Crystal record: Ga7NP3Bi3 (R3m)

Ga7NP3Bi3 was modelled from Ga7NP3As3 (R3m; itself made from GaAs by substitution) by replacing As by Bi.

Method
r2SCAN: meta-GGA DFT (our DFT code), gave the structure
PBEsol: plane-wave DFT (our DFT code), relaxed for itself
PET-OMat-S: machine-learned potential, relaxed for itself

Computing times, on virtual CPUs of a shared AMD EPYC server
Method | k-points | One run
r2SCAN (our DFT code) | 10×10×10 | 3 min on 4 CPUs
r2SCAN (VASP) | 10×10×10 | not given
PBEsol (our DFT code) | 10×10×10 | 2.9 min on 2 CPUs
MVS (VASP) | 10×10×10 | not given
r2SCAN+SOC (our DFT code) | 10×10×10 | 3.4 min on 8 CPUs
HSEsol (our DFT code) | 5×5×5 | 73 s on 8 CPUs
HSE06 (our DFT code) | 5×5×5 | 67 s on 8 CPUs
PET-OMat-S | n/a | under 1 s on 1 CPU
One run is the wall time to compute the 14-atom cell from scratch, at fixed geometry with those k-points, plus any analysis of its bands, orbitals and charges, which differs between methods.

A machine-learned potential finds that this structure, once disturbed, distorts and gains at least 54 meV per atom. The formation energy's elemental references include orthorhombic P. The density of states is a broadened average over interpolated bands, and can be 20% or more from the value at the Fermi level itself.

Properties
Formation energy (eV/atom): r2SCAN gives −0.028, PBEsol gives 0.029, PET-OMat-S gives 0.020
Volume per atom (Å³): r2SCAN gives 23.56, PBEsol gives 23.32, PET-OMat-S gives 24.50
Bulk modulus (GPa): PET-OMat-S gives 47
Density of states within 0.4 eV of E_F (states/eV per atom): r2SCAN gives 0.18, PBEsol gives 0.22

It has no band gap in r2SCAN.

Stability
At 0 K, PET-OMat-S finds it unstable, with imaginary vibration in a supercell of 56 atoms (down to 133i cm⁻¹).

Structure
The crystal is trigonal, R3m (No. 160, hexagonal axes), with a = 4.012 Å, c = 70.966 Å. Its sites are N 3a (0, 0, 0.6054); P 3a (0, 0, 0.0348), 3a (0, 0, 0.4674), 3a (0, 0, 0.1779); Ga 3a (0, 0, 0.0016), 3a (0, 0, 0.7114), 3a (0, 0, 0.4345), 3a (0, 0, 0.1445), 3a (0, 0, 0.8549), 3a (0, 0, 0.5786), 3a (0, 0, 0.2776); Bi 3a (0, 0, 0.7504), 3a (0, 0, 0.8934), 3a (0, 0, 0.3173).